Relaxed structures from a DFT study of Y on Si's site in HfSiO4 (I41/amd)

They can include metastable forms and reference structures, such as a clean host or a free molecule. Learned potentials proposed many of the starting structures, and made any amorphous part.

A periodic cell (Hf42O168Si41Y, charge +2, atomic moments summing to 0.9 μB), relaxed in r2SCAN:
252
Lattice="-13.1625 0 5.9708 -6.5812 -13.1625 0 3.2906 3.2906 14.927" pbc="T T T"
O -4.544 -8.275 0.331
Si -3.295 -4.933 0.742
O -9.955 -12.732 1.833
O -3.307 -6.16 1.816
O -3.295 -3.727 1.831
O -7.298 -12.281 2.062
Y -5.637 -10.569 2.248
Si -6.583 -4.902 2.236
Hf -3.311 -1.652 2.243
O -5.398 -8.309 2.606
O -7.824 -8.157 2.613
O -1.204 -1.679 2.643
O -5.372 -1.634 2.661
O -7.756 -11.73 3.196
O -11.975 -11.508 3.338
O -7.794 -4.933 3.321
O -5.367 -4.942 3.315
Hf -9.951 -11.53 3.71
Si -6.634 -8.204 3.707
Hf -9.872 -4.935 3.741
Hf -3.296 -4.934 3.736
Si -6.587 -1.636 3.741
O -9.856 -9.455 4.113
O -9.879 -7.017 4.142
O -3.309 -7.039 4.13
O -3.29 -2.866 4.141
O -3.284 -0.438 4.135
O -9.879 -2.842 4.159
O -6.552 -9.586 4.576
O -13.181 -9.463 4.813
O -6.567 -7.052 4.823
O -13.166 -7.037 4.817
O -6.578 -2.859 4.81
O -6.593 -0.419 4.821
O -0.075 -0.488 4.877
Si -9.856 -8.245 5.206
Hf -13.161 -4.973 5.209
Hf -6.585 -4.93 5.217
Si -3.284 -1.651 5.224
Si -9.884 -1.632 5.247
Hf -6.426 -11.615 5.301
Hf -13.176 -11.528 5.251
O -8.613 -11.521 5.528
O -15.373 -11.505 5.613
O -11.075 -11.518 5.627
O -11.094 -4.942 5.644
O -8.658 -4.942 5.631
O -4.51 -4.943 5.624
O -2.077 -4.944 5.621
O -17.977 -11.564 6.112
O -15.261 -8.264 6.314
O -11.073 -8.26 6.289
O -8.621 -8.257 6.267
O -4.518 -8.258 6.309
O -8.657 -1.653 6.314
O -2.072 -1.676 6.308
O -11.095 -1.646 6.34
O -4.508 -1.635 6.294
Si -9.802 -11.518 6.659
Hf -13.147 -8.254 6.702
Si -9.871 -4.95 6.716
Si -3.291 -4.936 6.702
Hf -6.578 -1.654 6.72
Si -16.478 -11.597 6.781
Hf -6.569 -8.219 6.751
Hf -13.164 -1.808 6.757
O -13.184 -10.323 7.124
O -6.541 -10.297 7.122
O -13.166 -6.196 7.122
O -6.59 -6.159 7.119
O -13.157 -3.78 7.134
O -6.587 -3.727 7.109
O -6.6 0.432 7.125
O 0.056 0.424 7.17
O -3.218 0.435 7.749
O -9.804 -10.307 7.752
O -9.863 -6.179 7.779
O -3.293 -6.15 7.78
O -9.878 -3.738 7.8
O -3.294 -3.713 7.776
O -16.536 -10.343 7.864
O -9.756 0.381 7.864
Si -13.128 -11.529 8.221
Si -6.522 -11.499 8.231
Hf -16.392 -8.182 8.214
Hf -9.858 -8.245 8.193
Hf -3.27 -8.212 8.229
Si -13.165 -5.005 8.22
Si -6.592 -4.937 8.195
Hf -9.84 -1.677 8.241
Hf -3.278 -1.628 8.195
O -14.366 -8.253 8.624
O -11.938 -8.262 8.606
O -7.779 -8.228 8.611
O -5.349 -8.216 8.636
O -7.774 -1.671 8.617
O -11.96 -1.592 8.616
O -5.353 -1.618 8.61
O -1.197 -1.643 8.625
O -14.313 -11.516 9.331
O -11.886 -11.521 9.262
O -14.39 -4.976 9.277
O -11.946 -4.98 9.281
O -7.804 -4.936 9.278
O -5.372 -4.936 9.257
O -1.167 1.663 9.293
O 1.269 1.676 9.321
O -18.313 -11.909 9.665
Hf -9.818 -11.511 9.668
Si -13.14 -8.253 9.702
Si -6.573 -8.218 9.708
Hf -9.873 -4.967 9.7
Hf -3.296 -4.893 9.651
Si -13.163 -1.656 9.721
Si -6.561 -1.636 9.701
Si 0.016 -1.632 9.712
Hf -16.316 -11.63 9.917
O -16.476 -9.479 10.128
O -9.856 -9.449 10.093
O -9.874 -7.027 10.098
O -3.248 -6.964 10.123
O -9.889 -2.905 10.129
O -3.291 -2.818 10.086
O -3.271 -0.397 10.091
O -9.739 -0.506 10.177
O -13.143 -9.462 10.787
O -6.576 -9.429 10.792
O -13.158 -7.03 10.768
O -6.591 -6.997 10.776
O -13.135 -2.899 10.761
O -6.572 -2.851 10.771
O -6.568 -0.422 10.788
O 0.028 -0.416 10.792
Si -16.465 -8.253 11.199
Si -9.877 -8.237 11.181
Si -3.258 -8.173 11.204
Hf -13.157 -4.957 11.191
Hf -6.595 -4.921 11.168
Si -9.845 -1.718 11.24
Si -3.283 -1.607 11.176
Hf -6.499 1.64 11.22
Hf 0.027 1.655 11.217
O -4.522 -4.835 11.532
O -2.064 -4.809 11.527
O -11.092 -4.955 11.603
O -8.665 -4.948 11.603
O -4.465 1.663 11.603
O -2.041 1.659 11.601
O -15.147 -11.538 11.706
O 2.093 1.732 11.693
O -17.57 -11.494 11.817
O -4.51 -8.165 12.249
O -15.242 -8.237 12.27
O -11.091 -8.238 12.261
O -8.665 -8.225 12.264
O -11.077 -1.65 12.294
O -8.64 -1.699 12.322
O -4.498 -1.596 12.26
O -2.067 -1.605 12.258
Si -3.29 -4.8 12.568
Hf -13.16 -8.236 12.679
Hf -6.616 -8.228 12.675
Si -9.88 -4.94 12.686
Hf -13.157 -1.675 12.711
Hf -6.571 -1.637 12.694
Hf 0 -1.646 12.693
Si -3.252 1.678 12.681
Si -9.753 1.649 12.829
O -13.135 -10.301 13.127
O -6.605 -10.304 13.105
O -13.156 -6.165 13.088
O -6.574 -6.146 13.096
O -13.153 -3.734 13.087
O -6.631 -3.707 13.064
O -6.545 0.431 13.13
O 0.025 0.425 13.117
O -3.264 -6.039 13.578
O -3.31 -3.624 13.695
O -9.848 -10.278 13.768
O -9.886 -6.154 13.765
O -9.882 -3.727 13.772
O -3.269 0.467 13.766
O -16.336 -10.284 13.872
O -9.772 0.421 13.871
Hf -3.41 -8.032 14.094
Si -6.645 -4.91 14.146
Hf -9.876 -8.214 14.171
Si -13.159 -4.948 14.166
Hf -9.854 -1.65 14.217
Hf -3.288 -1.563 14.166
Si -6.558 1.647 14.211
Si 0.008 1.647 14.19
O -5.416 -8.336 14.543
O -14.367 -8.215 14.587
O -11.937 -8.225 14.585
O -7.82 -8.197 14.591
O -11.928 -1.649 14.61
O -7.785 -1.64 14.617
O -5.354 -1.636 14.601
O -1.216 -1.632 14.587
O -14.377 -4.935 15.233
O -5.433 -4.801 15.212
O -11.953 -4.935 15.258
O -7.835 -4.945 15.252
O -7.761 1.647 15.32
O -1.208 1.64 15.27
O 1.22 1.648 15.286
O -5.341 1.655 15.283
Hf -3.401 -4.799 15.488
Si -13.151 -8.221 15.655
Si -6.597 -8.239 15.662
O -3.713 -6.817 15.722
Hf -9.89 -4.933 15.671
Si -6.569 -1.633 15.687
Hf -3.284 1.675 15.679
Hf -9.834 1.668 15.767
O -16.416 -9.402 16.128
O -9.873 -9.431 16.093
O -9.886 -6.999 16.094
O -9.867 -2.857 16.101
O -3.284 -2.809 16.066
O -3.291 -0.388 16.095
O -9.867 -0.407 16.155
O -13.152 -7.006 16.74
O -6.551 -7.017 16.738
O -13.147 -9.427 16.756
O -13.149 -2.849 16.764
O -6.593 -2.845 16.772
O -6.569 -0.419 16.775
Hf -13.167 -4.914 17.144
Hf -6.605 -4.92 17.147
Si -9.881 -8.215 17.161
Si -9.87 -1.647 17.19
Hf -6.576 1.644 17.194
O -11.104 -4.944 17.587
O -8.665 -4.95 17.583
O -4.518 1.673 17.601
O -8.65 1.729 17.671
O -15.225 -8.189 18.302
O -11.09 -8.222 18.253
O -11.083 -1.665 18.274
O -8.657 -1.658 18.273
Hf -13.124 -8.222 18.58
Si -9.883 -4.955 18.655
Si -9.867 1.739 18.766
O -13.219 -6.184 19.072
O -13.175 -3.736 19.085
O -6.615 2.904 19.119
O -9.867 0.449 19.778
O -9.888 2.913 19.937
Si -13.192 -4.965 20.151
O -11.939 -1.654 20.578

A periodic cell (Hf42O168Si41Y, charge -1), relaxed in r2SCAN:
252
Lattice="-13.1625 0 5.9708 -6.5812 -13.1625 0 3.2906 3.2906 14.927" pbc="T T T"
O -4.522 -8.221 0.314
Si -3.301 -4.949 0.746
O -6.597 -12.749 0.952
O -9.856 -12.738 1.833
O -3.321 -6.175 1.82
O -3.298 -3.734 1.826
Y -6.163 -11.154 2.221
Si -6.589 -4.921 2.234
Hf -3.275 -1.639 2.24
O -5.42 -8.432 2.603
O -1.216 -1.642 2.645
O -7.834 -8.216 2.653
O -5.358 -1.642 2.657
O -11.948 -11.514 3.332
O -7.801 -4.936 3.319
O -5.371 -4.934 3.31
O -7.786 -11.509 3.514
Si -6.612 -8.252 3.716
Hf -9.88 -4.946 3.735
Hf -3.297 -4.94 3.722
Si -6.573 -1.647 3.738
Hf -9.768 -11.527 3.767
O -9.885 -9.446 4.145
O -3.342 -7.033 4.132
O -9.871 -2.864 4.142
O -3.287 -2.876 4.149
O -9.887 -7.011 4.154
O -3.285 -0.447 4.156
O -6.553 -9.471 4.802
O -13.173 -9.442 4.82
O -13.175 -7.018 4.821
O -6.554 -7.026 4.778
O -6.576 -2.871 4.807
O -6.587 -0.435 4.821
O -0.093 -0.516 4.902
Hf -13.149 -11.521 5.221
Si -9.88 -8.234 5.223
Hf -13.168 -4.931 5.243
Hf -6.588 -4.946 5.213
Si -9.875 -1.653 5.23
Si -3.293 -1.661 5.232
Hf -6.568 -11.594 5.299
O -2.08 -4.955 5.626
O -11.092 -4.942 5.64
O -8.66 -4.944 5.635
O -4.513 -4.945 5.624
O -17.704 -11.486 5.669
O -15.248 -11.492 5.665
O -11.104 -11.519 5.665
O -8.667 -11.543 5.731
O -15.261 -8.278 6.318
O -11.092 -8.237 6.311
O -8.656 -8.238 6.297
O -4.503 -8.244 6.328
O -11.087 -1.666 6.306
O -8.653 -1.663 6.301
O -4.517 -1.653 6.304
O -2.094 -1.683 6.332
Si -16.466 -11.549 6.733
Hf -6.58 -8.254 6.71
Hf -13.168 -8.237 6.717
Si -9.876 -4.942 6.717
Si -3.297 -4.943 6.701
Hf -6.588 -1.653 6.718
Hf -13.167 -1.563 6.682
Si -9.903 -11.524 6.754
O -13.16 -10.307 7.14
O -13.175 -6.17 7.134
O -6.597 -6.171 7.108
O -13.165 -3.73 7.128
O -6.592 -3.735 7.114
O -6.578 0.42 7.138
O -6.611 -10.299 7.169
O 0.005 0.4 7.184
O -9.896 -10.303 7.83
O -9.878 -6.163 7.792
O -3.295 -6.155 7.781
O -9.875 -3.731 7.801
O -3.303 -3.726 7.78
O -9.869 0.391 7.797
O -3.321 0.422 7.831
O -16.647 -10.36 7.853
Si -13.148 -11.527 8.216
Hf -16.475 -8.25 8.211
Hf -9.879 -8.233 8.212
Hf -3.287 -8.224 8.227
Si -6.598 -4.955 8.188
Si -13.172 -4.94 8.202
Hf -9.877 -1.653 8.223
Hf -3.296 -1.644 8.21
Si 0.01 1.641 8.231
O -14.402 -8.257 8.627
O -11.962 -8.238 8.625
O -7.807 -8.227 8.62
O -5.367 -8.232 8.628
O -7.792 -1.668 8.609
O -1.217 -1.663 8.63
O -5.368 -1.646 8.622
O -11.936 -1.607 8.657
O -14.35 -11.523 9.303
O -11.932 -11.524 9.3
O -14.39 -4.963 9.283
O -11.956 -4.962 9.285
O -7.808 -4.95 9.277
O -5.378 -4.95 9.256
O -1.208 1.633 9.309
O 1.238 1.653 9.292
Si -13.179 -8.246 9.703
Si -6.59 -8.23 9.699
Hf -9.884 -4.95 9.696
Hf -3.296 -4.915 9.654
Si -13.174 -1.653 9.709
Si 0.005 -1.652 9.701
Si -6.586 -1.648 9.697
Hf -3.282 1.645 9.713
O -18.309 -11.934 9.766
Hf -16.392 -11.568 9.883
O -16.442 -9.459 10.14
O -9.875 -9.445 10.128
O -9.885 -7.019 10.113
O -3.282 -6.991 10.105
O -9.882 -2.9 10.134
O -3.303 -2.837 10.088
O -3.286 -0.417 10.123
O -9.724 -0.484 10.159
O -13.164 -9.456 10.79
O -6.597 -9.449 10.775
O -13.178 -7.028 10.777
O -6.599 -7.009 10.771
O -13.161 -2.906 10.756
O -6.592 -2.865 10.769
O -6.582 -0.436 10.786
O 0.004 -0.436 10.779
Si -16.464 -8.236 11.205
Si -9.885 -8.227 11.201
Si -3.29 -8.208 11.185
Hf -13.164 -4.955 11.181
Hf -6.591 -4.938 11.172
Si -9.846 -1.692 11.222
Si -3.291 -1.637 11.189
Hf -6.545 1.637 11.202
Hf 0.004 1.638 11.195
O -4.516 -4.861 11.531
O -2.063 -4.813 11.506
O -11.095 -4.959 11.604
O -8.667 -4.955 11.604
O -2.07 1.645 11.613
O 2.074 1.596 11.586
O -4.494 1.65 11.618
O -15.179 -11.535 11.686
O -17.633 -11.416 11.853
O -4.534 -8.207 12.227
O -15.238 -8.22 12.275
O -11.103 -8.23 12.275
O -8.672 -8.221 12.281
O -8.646 -1.694 12.317
O -11.079 -1.645 12.282
O -4.51 -1.631 12.266
O -2.072 -1.638 12.264
Si -3.277 -4.859 12.575
Hf -13.168 -8.236 12.693
Hf -6.607 -8.235 12.68
Si -9.882 -4.948 12.686
Hf -13.169 -1.673 12.692
Hf -6.58 -1.651 12.69
Hf 0.001 -1.655 12.686
Si -3.277 1.656 12.696
Si -9.791 1.659 12.801
O -13.138 -10.306 13.115
O -6.608 -10.324 13.074
O -13.152 -6.17 13.09
O -6.581 -6.146 13.092
O -13.153 -3.74 13.084
O -6.626 -3.715 13.06
O -6.551 0.421 13.114
O -0.002 0.413 13.101
O -3.201 -6.114 13.537
O -3.302 -3.667 13.691
O -9.867 -10.292 13.773
O -9.889 -6.162 13.768
O -9.886 -3.733 13.767
O -9.79 0.417 13.841
O -3.282 0.439 13.769
O -16.315 -10.29 13.865
Hf -3.371 -8.213 14.105
Hf -9.882 -8.225 14.196
Si -13.156 -4.953 14.164
Si -6.625 -4.915 14.155
Hf -9.865 -1.66 14.202
Hf -3.291 -1.614 14.177
Si -6.554 1.639 14.192
Si -0.006 1.637 14.172
O -5.45 -8.318 14.502
O -14.376 -8.221 14.598
O -11.949 -8.232 14.6
O -7.835 -8.225 14.617
O -11.938 -1.663 14.599
O -7.791 -1.659 14.607
O -5.363 -1.651 14.593
O -1.223 -1.64 14.59
O -14.379 -4.946 15.221
O -7.833 -4.95 15.243
O -5.419 -4.794 15.219
O 1.206 1.633 15.248
O -11.95 -4.946 15.255
O -7.758 1.632 15.284
O -5.339 1.646 15.269
O -1.219 1.647 15.257
Hf -3.343 -4.885 15.5
O -3.708 -6.8 15.633
Si -13.163 -8.231 15.679
Si -6.583 -8.24 15.669
Hf -9.88 -4.95 15.679
Si -6.574 -1.652 15.681
Hf -9.843 1.635 15.707
Hf -3.279 1.661 15.688
O -16.459 -9.438 16.104
O -9.883 -9.44 16.101
O -9.893 -7.012 16.098
O -9.874 -2.879 16.094
O -3.292 -2.832 16.073
O -9.872 -0.454 16.105
O -3.297 -0.407 16.091
O -6.543 -7.003 16.722
O -13.159 -9.446 16.76
O -13.167 -7.01 16.75
O -13.149 -2.865 16.752
O -6.598 -2.857 16.77
O -6.565 -0.432 16.756
Hf -13.16 -4.936 17.146
Si -9.87 -8.225 17.187
Hf -6.585 -4.944 17.156
Si -9.875 -1.667 17.18
Hf -6.567 1.641 17.172
O -11.092 -4.937 17.581
O -8.662 -4.94 17.582
O -8.646 1.602 17.563
O -4.5 1.649 17.589
O -15.23 -8.236 18.219
O -11.099 -8.228 18.259
O -11.094 -1.663 18.254
O -8.658 -1.661 18.256
Si -9.872 1.605 18.633
Hf -13.178 -8.222 18.668
Si -9.876 -4.939 18.662
O -13.179 -6.149 19.049
O -13.16 -3.724 19.074
O -6.59 2.864 19.086
O -9.889 2.848 19.64
O -9.873 0.407 19.724
Si -13.174 -4.948 20.143
O -11.956 -1.664 20.567

A periodic cell (Hf42O168Si41Y, charge -1), relaxed in r2SCAN:
252
Lattice="-13.1625 0 5.9708 -6.5812 -13.1625 0 3.2906 3.2906 14.927" pbc="T T T"
O -4.515 -8.211 0.308
Si -3.297 -4.942 0.742
O -6.606 -12.755 0.937
O -9.858 -12.734 1.828
O -3.315 -6.167 1.816
O -3.295 -3.728 1.822
Y -6.232 -11.18 2.229
Si -6.586 -4.914 2.231
Hf -3.274 -1.633 2.237
O -5.41 -8.404 2.603
O -7.826 -8.221 2.648
O -1.215 -1.634 2.645
O -5.358 -1.635 2.656
O -11.951 -11.51 3.329
O -7.797 -4.93 3.316
O -5.368 -4.93 3.308
O -7.812 -11.532 3.533
Si -6.605 -8.246 3.713
Hf -9.876 -4.94 3.731
Hf -3.294 -4.935 3.717
Si -6.573 -1.641 3.736
Hf -9.791 -11.523 3.776
O -9.885 -9.44 4.145
O -3.335 -7.025 4.13
O -9.868 -2.86 4.139
O -3.287 -2.872 4.147
O -9.879 -7.005 4.15
O -3.293 -0.442 4.156
O -6.555 -9.468 4.795
O -13.169 -9.438 4.815
O -13.17 -7.013 4.816
O -6.556 -7.02 4.778
O -6.571 -2.866 4.804
O -6.586 -0.43 4.819
O -0.075 -0.507 4.898
Hf -13.154 -11.516 5.219
Si -9.877 -8.227 5.221
Hf -13.165 -4.928 5.239
Hf -6.585 -4.94 5.209
Si -3.292 -1.657 5.229
Si -9.871 -1.647 5.224
Hf -6.567 -11.587 5.307
O -11.089 -4.937 5.637
O -8.656 -4.937 5.632
O -4.511 -4.94 5.622
O -2.077 -4.948 5.622
O -17.698 -11.487 5.657
O -15.247 -11.491 5.66
O -11.105 -11.513 5.664
O -8.669 -11.531 5.74
O -15.254 -8.267 6.311
O -11.09 -8.228 6.309
O -8.654 -8.232 6.296
O -4.502 -8.238 6.322
O -11.084 -1.659 6.3
O -8.65 -1.655 6.296
O -2.09 -1.674 6.326
O -4.514 -1.649 6.303
Si -16.467 -11.539 6.729
Hf -13.165 -8.231 6.714
Hf -6.579 -8.246 6.707
Si -9.873 -4.935 6.714
Si -3.294 -4.937 6.697
Hf -13.166 -1.568 6.672
Hf -6.585 -1.648 6.716
Si -9.906 -11.516 6.757
O -13.157 -10.301 7.136
O -13.171 -6.164 7.13
O -6.595 -6.165 7.105
O -13.162 -3.725 7.125
O -6.591 -3.729 7.111
O -6.576 0.426 7.135
O -6.61 -10.292 7.167
O 0.001 0.406 7.184
O -16.626 -10.345 7.842
O -9.902 -10.295 7.831
O -9.874 -6.155 7.789
O -3.292 -6.149 7.777
O -9.873 -3.723 7.797
O -3.299 -3.72 7.776
O -9.87 0.402 7.795
O -3.325 0.429 7.832
Si -13.145 -11.521 8.213
Hf -16.472 -8.243 8.206
Hf -9.877 -8.225 8.21
Hf -3.285 -8.218 8.221
Si -13.169 -4.935 8.199
Si -6.595 -4.948 8.185
Hf -9.876 -1.644 8.219
Hf -3.295 -1.637 8.207
Si 0.01 1.648 8.23
O -14.398 -8.25 8.622
O -11.958 -8.23 8.622
O -7.804 -8.22 8.617
O -5.365 -8.226 8.623
O -7.792 -1.66 8.607
O -1.215 -1.658 8.626
O -11.935 -1.6 8.649
O -5.367 -1.641 8.619
O -14.347 -11.517 9.299
O -11.931 -11.517 9.298
O -14.387 -4.957 9.279
O -11.952 -4.954 9.282
O -7.806 -4.942 9.274
O -5.375 -4.943 9.252
O -1.208 1.642 9.307
O 1.239 1.658 9.288
Hf -3.293 -4.908 9.649
Hf -9.863 -11.51 9.713
Si -13.176 -8.238 9.699
Si -6.587 -8.224 9.696
Hf -9.881 -4.941 9.693
Si -13.171 -1.647 9.705
Si -6.585 -1.641 9.694
Si 0.007 -1.645 9.697
O -18.309 -11.887 9.756
Hf -16.391 -11.554 9.869
O -16.438 -9.451 10.137
O -9.872 -9.437 10.126
O -9.881 -7.011 10.11
O -3.281 -6.984 10.1
O -9.88 -2.889 10.129
O -3.301 -2.83 10.083
O -3.284 -0.41 10.121
O -9.735 -0.473 10.153
O -13.162 -9.449 10.786
O -6.593 -9.442 10.772
O -13.176 -7.021 10.773
O -6.594 -7.002 10.767
O -13.159 -2.898 10.754
O -6.591 -2.859 10.766
O -6.58 -0.429 10.782
O 0.006 -0.429 10.774
Si -16.46 -8.228 11.202
Si -9.881 -8.218 11.198
Si -3.289 -8.203 11.177
Hf -13.161 -4.948 11.177
Hf -6.587 -4.931 11.168
Si -9.846 -1.681 11.217
Si -3.289 -1.631 11.185
Hf -6.545 1.644 11.198
Hf 0.007 1.644 11.192
O -4.513 -4.849 11.525
O -2.06 -4.802 11.499
O -11.092 -4.95 11.601
O -8.663 -4.946 11.599
O 2.077 1.6 11.581
O -4.492 1.657 11.615
O -2.068 1.652 11.611
O -15.181 -11.526 11.678
O -17.639 -11.424 11.858
O -4.531 -8.204 12.223
O -15.236 -8.213 12.273
O -11.099 -8.221 12.272
O -8.668 -8.213 12.278
O -8.644 -1.683 12.31
O -11.075 -1.64 12.281
O -4.507 -1.626 12.262
O -2.069 -1.632 12.26
Si -3.273 -4.851 12.568
Hf -13.166 -8.23 12.689
Hf -6.603 -8.228 12.678
Si -9.877 -4.941 12.682
Hf -13.165 -1.666 12.689
Hf -6.578 -1.644 12.686
Hf 0.004 -1.649 12.68
Si -3.276 1.663 12.693
Si -9.79 1.662 12.795
O -13.137 -10.299 13.111
O -6.602 -10.317 13.073
O -13.148 -6.163 13.085
O -6.578 -6.139 13.086
O -13.15 -3.733 13.081
O -6.62 -3.709 13.059
O -6.551 0.427 13.11
O 0.001 0.419 13.095
O -3.198 -6.111 13.519
O -3.297 -3.661 13.688
O -9.865 -10.286 13.77
O -9.884 -6.155 13.764
O -9.88 -3.727 13.764
O -9.782 0.422 13.838
O -3.281 0.445 13.766
O -16.314 -10.284 13.858
Hf -3.361 -8.206 14.095
Hf -9.879 -8.218 14.191
Si -13.152 -4.946 14.16
Si -6.617 -4.91 14.151
Hf -9.861 -1.654 14.198
Hf -3.288 -1.606 14.173
Si -6.552 1.645 14.188
Si -0.004 1.642 14.168
O -5.443 -8.302 14.502
O -14.374 -8.214 14.594
O -11.947 -8.224 14.595
O -7.831 -8.218 14.613
O -11.936 -1.656 14.595
O -7.787 -1.655 14.603
O -5.359 -1.644 14.589
O -1.219 -1.634 14.585
O -14.376 -4.94 15.216
O -7.825 -4.945 15.24
O -5.409 -4.797 15.215
O 1.208 1.635 15.244
O -11.945 -4.94 15.251
O -7.755 1.64 15.279
O -5.337 1.651 15.265
O -1.217 1.651 15.252
Hf -3.329 -4.874 15.497
O -3.666 -6.79 15.619
Si -13.161 -8.225 15.675
Si -6.581 -8.235 15.666
Hf -9.875 -4.943 15.674
Si -6.571 -1.647 15.677
Hf -9.84 1.64 15.701
Hf -3.276 1.667 15.686
O -16.458 -9.432 16.097
O -9.883 -9.433 16.096
O -9.89 -7.006 16.094
O -9.87 -2.873 16.09
O -3.29 -2.824 16.069
O -9.869 -0.449 16.101
O -3.292 -0.4 16.088
O -13.166 -7.004 16.746
O -6.538 -6.999 16.723
O -13.145 -2.859 16.746
O -13.156 -9.44 16.755
O -6.591 -2.853 16.766
O -6.563 -0.428 16.753
Hf -13.156 -4.929 17.142
Si -9.872 -8.219 17.182
Hf -6.579 -4.941 17.152
Si -9.871 -1.662 17.176
Hf -6.564 1.646 17.166
O -11.087 -4.931 17.577
O -8.656 -4.935 17.578
O -8.643 1.604 17.556
O -4.499 1.653 17.586
O -15.227 -8.233 18.211
O -11.09 -1.658 18.25
O -11.1 -8.222 18.255
O -8.654 -1.657 18.251
Si -9.868 1.608 18.626
Hf -13.176 -8.217 18.665
Si -9.871 -4.934 18.658
O -13.175 -6.143 19.045
O -13.155 -3.717 19.067
O -6.587 2.868 19.078
O -9.883 2.852 19.63
O -9.87 0.411 19.719
Si -13.167 -4.94 20.137
O -11.953 -1.658 20.563

A periodic cell (Hf16O64Si15Y, charge +3), relaxed in HSE06:
96
Lattice="6.5812 -6.5812 5.9708 6.5812 6.5812 5.9708 -6.5812 -6.5812 5.9708" pbc="T T T"
O -1.194 -1.569 2.597
O 1.195 -1.585 2.622
O 1.407 1.315 3.58
Si -0.011 -1.618 3.719
Hf 3.432 1.502 3.895
O 3.263 -2.935 4.138
O 3.363 -0.532 4.168
O -0.019 -2.866 4.758
O -0.077 -0.459 4.843
Hf -0.004 -4.923 5.227
Si 3.258 -1.738 5.225
O 4.425 -5.12 5.511
O -2.201 -4.963 5.584
O 2.034 -4.971 5.621
O 4.61 1.602 5.694
O 2.183 1.628 5.767
O -4.812 -4.961 6.118
O 2.049 -1.682 6.299
O 4.47 -1.669 6.297
Hf 6.474 -1.427 6.637
Si 3.265 -4.99 6.669
Hf -0.012 -1.647 6.706
Hf 6.583 4.805 6.734
Si -3.289 -5.042 6.753
Si 3.405 1.627 6.781
O 5.926 -3.939 6.975
O -0.029 -6.143 7.126
O -0.041 -3.718 7.109
O 6.642 0.49 7.095
O 6.618 2.854 7.122
O 3.269 -3.756 7.729
O -3.156 -6.22 7.831
O 3.275 -6.172 7.785
O -3.289 -3.779 7.824
O 3.375 0.407 7.835
O 3.412 2.849 7.83
O 5.798 -5.153 7.851
Hf -3.273 -8.282 8.2
Hf 3.278 -8.234 8.207
Si 0.007 -4.925 8.186
Y 7.699 -3.889 8.159
Hf 3.252 -1.687 8.21
Si 6.615 1.661 8.214
O -1.2 -8.272 8.606
O 1.213 -8.231 8.626
O 7.741 -1.684 8.562
O 5.357 -1.572 8.584
O -1.191 -1.583 8.67
O 1.207 -1.591 8.652
O 5.388 -4.823 9.096
O -1.154 -4.904 9.309
O 1.231 -4.917 9.252
O 5.404 1.628 9.274
O 7.811 1.624 9.271
Hf 3.359 1.622 9.642
Hf 9.849 1.6 9.646
Si -0.003 -8.221 9.684
Hf 3.267 -4.959 9.652
Si 6.53 -1.6 9.696
Si 0.023 -1.579 9.75
O 3.255 -9.489 10.133
O 3.266 -7.053 10.13
O 3.289 -2.86 10.073
O 9.816 -2.91 10.094
O 9.821 -0.489 10.067
O 3.235 -0.42 10.155
O 6.654 -2.934 10.598
O -0.014 -6.979 10.742
O -0.031 -9.397 10.819
O 0.029 -2.83 10.783
O 6.572 -0.439 10.792
O 0.007 -0.404 10.913
Hf -0.117 -11.47 11.015
Hf 0.086 -4.89 11.138
Si 3.247 -8.276 11.204
Hf 6.732 -4.996 11.202
Si 3.286 -1.669 11.187
Si 9.853 -1.693 11.176
O 4.575 -4.943 11.491
O 2.133 -4.936 11.571
O 4.525 -1.704 12.231
O 11.09 -1.671 12.235
O 2.019 -8.34 12.291
O 4.467 -8.263 12.29
O 2.082 -1.67 12.283
O 8.659 -1.672 12.273
Si 3.386 -4.94 12.609
Hf 6.586 -1.641 12.692
O 6.647 -6.153 13.098
O 6.659 -3.717 13.054
O 3.338 -6.161 13.694
O 3.339 -3.756 13.715
Si 6.65 -4.916 14.132
Hf 3.389 -8.172 14.18
O 5.398 -4.921 15.175
O 7.819 -4.908 15.283
